Relaxed structures: TiCoGe

Biaxial strain was applied to TiCoGe in the (11-20) plane. Positive strain is tensile. Indices refer to the conventional cell of the ordered crystal (P-62m). The atoms and the rest of the lattice relaxed, so that the only stress is the imposed one.

TiCoGe (P-62m), -1.2% biaxial strain in the (11-20) plane, spin-polarized, relaxed in PBE (Quantum ESPRESSO) (doubtful):
{"group": "Amm2", "cell": {"a": 3.712, "b": 10.562, "c": 6.243}, "sites": [["Co", "2a", 0, 0, 0.7592], ["Co", "4d", 0, 0.1211, 0.1244], ["Ge", "2b", 0.5, 0, 0.0003], ["Ge", "4d", 0, 0.1667, 0.5004], ["Ti", "2b", 0.5, 0, 0.4257], ["Ti", "4e", 0.5, 0.2152, 0.7826]]}

TiCoGe (P-62m), +1.2% biaxial strain in the (11-20) plane, spin-polarized, relaxed in PBE (Quantum ESPRESSO) (doubtful):
{"group": "Amm2", "cell": {"a": 3.802, "b": 10.819, "c": 6.104}, "sites": [["Co", "2a", 0, 0, 0.2438], ["Co", "4d", 0, 0.1211, 0.8823], ["Ge", "2b", 0.5, 0, 0], ["Ge", "4d", 0, 0.1667, 0.5006], ["Ti", "2b", 0.5, 0, 0.5621], ["Ti", "4e", 0.5, 0.2163, 0.2141]]}

TiCoGe (P-62m), +2.4% biaxial strain in the (11-20) plane, spin-polarized, relaxed in PBE (Quantum ESPRESSO) (doubtful):
{"group": "Amm2", "cell": {"a": 3.847, "b": 10.947, "c": 6.043}, "sites": [["Co", "2a", 0, 0, 0.2458], ["Co", "4d", 0, 0.1212, 0.8857], ["Ge", "2b", 0.5, 0, 0.9996], ["Ge", "4d", 0, 0.1668, 0.5014], ["Ti", "2b", 0.5, 0, 0.5555], ["Ti", "4e", 0.5, 0.2165, 0.2125]]}

TiCoGe (P-62m), +2.4% biaxial strain in the (11-20) plane, other dimensions held, spin-polarized, relaxed in PBE (Quantum ESPRESSO) (doubtful):
{"group": "Amm2", "cell": {"a": 3.847, "b": 10.947, "c": 6.172}, "sites": [["Co", "2a", 0, 0, 0.2441], ["Co", "4d", 0, 0.1212, 0.8825], ["Ge", "2b", 0.5, 0, 0.9999], ["Ge", "4d", 0, 0.1667, 0.5008], ["Ti", "2b", 0.5, 0, 0.5609], ["Ti", "4e", 0.5, 0.2165, 0.2143]]}
